Relaxed structures: NbWCo4

In NbWCo4, one Nb atom in 6 was replaced by Ti or Zr. All runs used one cell of 36 atoms, in which the atoms and the lattice relaxed.

Ti substituting for Nb in NbWCo4 (P-3m1), 1 in 6, relaxed in r2SCAN:
{"group": "P31m", "cell": {"a": 8.078, "c": 7.651}, "sites": [["Co", "3c", 0, 0.1651, 0.248], ["Co", "3c", 0, 0.3318, 0.0002], ["Co", "3c", 0, 0.3329, 0.5002], ["Co", "3c", 0, 0.5007, 0.7533], ["Co", "6d", 0.1649, 0.8329, 0.7519], ["Co", "6d", 0.1676, 0.501, 0.2472], ["Nb", "2b", "1/3", "2/3", 0.5758], ["Nb", "3c", 0, 0.6687, 0.4243], ["Ti", "1a", 0, 0, 0.578], ["W", "1a", 0, 0, 0.9411], ["W", "2b", "1/3", "2/3", 0.9417], ["W", "3c", 0, 0.6661, 0.0576]]}

Ti substituting for Nb in NbWCo4 (P-3m1), 1 in 6, relaxed in PBEsol:
{"group": "P31m", "cell": {"a": 8.056, "c": 7.611}, "sites": [["Co", "3c", 0, 0.1648, 0.2485], ["Co", "3c", 0, 0.3317, 0.0002], ["Co", "3c", 0, 0.3328, 0.5003], ["Co", "3c", 0, 0.501, 0.753], ["Co", "6d", 0.1647, 0.8325, 0.7516], ["Co", "6d", 0.1678, 0.5013, 0.2475], ["Nb", "2b", "1/3", "2/3", 0.574], ["Nb", "3c", 0, 0.6684, 0.426], ["Ti", "1a", 0, 0, 0.5763], ["W", "1a", 0, 0, 0.9408], ["W", "2b", "1/3", "2/3", 0.9416], ["W", "3c", 0, 0.6661, 0.0579]]}

Zr substituting for Nb in NbWCo4 (P-3m1), 1 in 6, relaxed in r2SCAN:
{"group": "P31m", "cell": {"a": 8.102, "c": 7.689}, "sites": [["Co", "3c", 0, 0.1666, 0.2452], ["Co", "3c", 0, 0.3355, 0.0001], ["Co", "3c", 0, 0.3356, 0.5003], ["Co", "3c", 0, 0.5013, 0.7526], ["Co", "6d", 0.1674, 0.8314, 0.755], ["Co", "6d", 0.1676, 0.5008, 0.2473], ["Nb", "2b", "1/3", "2/3", 0.5782], ["Nb", "3c", 0, 0.6614, 0.4199], ["W", "1a", 0, 0, 0.9483], ["W", "2b", "1/3", "2/3", 0.9443], ["W", "3c", 0, 0.6671, 0.0554], ["Zr", "1a", 0, 0, 0.5722]]}

Zr substituting for Nb in NbWCo4 (P-3m1), 1 in 6, relaxed in PBEsol:
{"group": "P31m", "cell": {"a": 8.079, "c": 7.646}, "sites": [["Co", "3c", 0, 0.1661, 0.2457], ["Co", "3c", 0, 0.3351, 0], ["Co", "3c", 0, 0.3356, 0.5003], ["Co", "3c", 0, 0.5016, 0.7523], ["Co", "6d", 0.1669, 0.831, 0.7544], ["Co", "6d", 0.168, 0.5011, 0.2476], ["Nb", "2b", "1/3", "2/3", 0.5761], ["Nb", "3c", 0, 0.6616, 0.4221], ["W", "1a", 0, 0, 0.948], ["W", "2b", "1/3", "2/3", 0.9439], ["W", "3c", 0, 0.667, 0.056], ["Zr", "1a", 0, 0, 0.5712]]}
